Relaxed structures: RuCu2O5

One point defect at a time was put into RuCu2O5: Cu vacancy (5-fold site); Cu-on-Ru antisite. The perfect cell has 32 atoms. Its lattice was held, and the atoms relaxed.

A neutral Cu vacancy (5-fold site) in RuCu2O5 (C2/m), 32-atom cell, relaxed in r2SCAN:
31
Lattice="0 -6.4175 0 -0.4734 3.2087 -7.0186 9.4684 0 -0.4352" pbc="T T T"
Cu 6.635 -1.636 -7.319
Cu 6.635 1.636 -7.319
Cu 1.908 -1.615 -7.114
O 5.685 0 -7.085
Cu 1.908 1.615 -7.114
O 1.003 -3.209 -6.868
O 5.533 -3.209 -5.856
O 7.764 -1.38 -5.762
Cu 4.1 0 -5.845
O 7.764 1.38 -5.762
O 3.159 -1.79 -5.657
O 0.717 0 -5.735
O 3.159 1.79 -5.657
Ru 8.716 0 -5.276
Ru 4.05 -3.209 -4.984
O 5.098 0 -4.237
O 0.46 -3.209 -3.915
O 9.001 0 -3.547
O 3.931 -3.209 -3.233
Ru 4.929 0 -2.493
Ru 0.267 -3.209 -2.243
O 8.184 -3.209 -1.92
O 5.797 -5.014 -1.775
O 5.797 -1.404 -1.775
O 3.406 0 -1.703
Cu 4.967 -3.209 -1.647
O 1.119 -4.622 -1.522
O 1.119 -1.796 -1.522
Cu 0.11 0 -1.228
O 7.945 0 -0.768
O 3.331 -3.209 -0.376

A neutral Cu vacancy (5-fold site) in RuCu2O5 (C2/m), 32-atom cell, relaxed in PBEsol:
31
Lattice="0 -6.3305 0 -0.5905 3.1652 -7.0222 9.5407 0 -0.2823" pbc="T T T"
Cu 6.596 -1.603 -7.211
Cu 6.596 1.603 -7.211
O 5.597 0 -6.966
O 0.869 -3.165 -6.85
O 5.466 -3.165 -5.877
O 0.584 0 -5.825
Cu 4.007 0 -5.777
O 3.057 -1.77 -5.579
O 7.698 -1.359 -5.597
O 7.698 1.359 -5.597
O 3.057 1.77 -5.579
Ru 8.69 0 -5.143
Ru 4.001 -3.165 -4.951
O 4.92 0 -4.126
O 0.169 -3.165 -3.874
O 9.074 0 -3.434
O 4.05 -3.165 -3.2
Ru 4.955 0 -2.377
Ru 0.218 -3.165 -2.188
O 5.876 -4.939 -1.73
O 5.876 -1.392 -1.73
O 1.145 -4.567 -1.566
Cu 4.999 -3.165 -1.554
O 8.271 -3.165 -1.562
O 1.145 -1.763 -1.566
O 3.473 0 -1.482
Cu 0.133 0 -1.243
O 8.026 0 -0.676
O 3.382 -3.165 -0.339
Cu 2.41 -4.766 -0.081
Cu 2.41 -1.564 -0.081

A neutral Cu-on-Ru antisite in RuCu2O5 (C2/m), 32-atom cell, relaxed in r2SCAN:
32
Lattice="0 -6.4175 0 -0.4734 3.2087 -7.0186 9.4684 0 -0.4352" pbc="T T T"
O 5.616 0 -7.134
O 1.008 -3.209 -6.812
O 5.598 -3.209 -5.947
Cu 4.092 0 -5.922
Cu 8.426 -3.209 -5.838
O 3.225 -1.785 -5.816
O 7.973 -1.353 -5.83
O 7.973 1.353 -5.83
O 3.225 1.785 -5.816
O 0.963 0 -5.481
Ru 4.098 -3.209 -5.103
Ru 8.935 0 -5.095
O 5.089 0 -4.292
O -0.195 -3.209 -3.853
O 3.961 -3.209 -3.361
O 8.8 0 -3.352
Ru 4.993 0 -2.55
Cu 0.042 -3.209 -2.107
O 5.839 -5 -1.895
O 5.839 -1.418 -1.895
O 3.451 0 -1.783
Cu 4.87 -3.209 -1.678
O 0.97 -4.634 -1.384
O 8.091 -3.209 -1.439
O 0.97 -1.784 -1.384
Cu 0.496 0 -1.395
Cu 7.246 -4.713 -0.463
O 3.255 -3.209 -0.496
Cu 7.246 -1.705 -0.463
O 8.098 0 -0.539
Cu 2.338 -4.802 -0.134
Cu 2.338 -1.615 -0.134

A neutral Cu-on-Ru antisite in RuCu2O5 (C2/m), 32-atom cell, relaxed in PBEsol:
32
Lattice="0 -6.3305 0 -0.5905 3.1652 -7.0222 9.5407 0 -0.2823" pbc="T T T"
O 5.524 0 -7.041
O 0.839 -3.165 -6.75
O 5.511 -3.165 -6.029
Cu 3.984 0 -5.861
Cu 8.504 -3.165 -5.714
O 3.109 -1.766 -5.748
O 3.109 1.766 -5.748
O 7.913 -1.344 -5.632
O 7.913 1.344 -5.632
O 0.825 0 -5.539
Ru 4.051 -3.165 -5.089
Ru 8.882 0 -4.948
O 4.89 0 -4.186
O -0.22 -3.165 -3.847
O 4.119 -3.165 -3.345
O 8.858 0 -3.204
Ru 4.971 0 -2.444
Cu 0.041 -3.165 -2.106
O 5.881 -4.934 -1.838
O 5.881 -1.396 -1.838
Cu 4.923 -3.165 -1.608
O 3.475 0 -1.581
O 1.007 -4.565 -1.398
O 1.007 -1.765 -1.398
Cu 0.451 0 -1.381
O 8.165 -3.165 -1.237
O 3.306 -3.165 -0.453
O 8.211 0 -0.398
Cu 7.29 -4.665 -0.327
Cu 7.29 -1.666 -0.327
Cu 2.336 -4.734 -0.089
Cu 2.336 -1.596 -0.089
